Relaxed structures: GeSi3C3Sn

In GeSi3C3Sn, every Si atom was replaced by Ti, V or Nb. Each began in the structure of GeSi3C3Sn, and the atoms and the lattice relaxed within its symmetry.

GeSi3C3Sn (P3m1), unstable to distortion according to a learned potential, relaxed in rVV10:
{"group": "P3m1", "cell": {"a": 3.114, "c": 13.984}, "sites": [["C", "1a", 0, 0, 0.4943], ["C", "1b", "1/3", "2/3", 0.3119], ["C", "1c", "2/3", "1/3", 0.6737], ["Ge", "1a", 0, 0, 0.0863], ["Si", "1a", 0, 0, 0.2671], ["Si", "1a", 0, 0, 0.6319], ["Si", "1b", "1/3", "2/3", 0.4497], ["Sn", "1c", "2/3", "1/3", 0.8372]]}
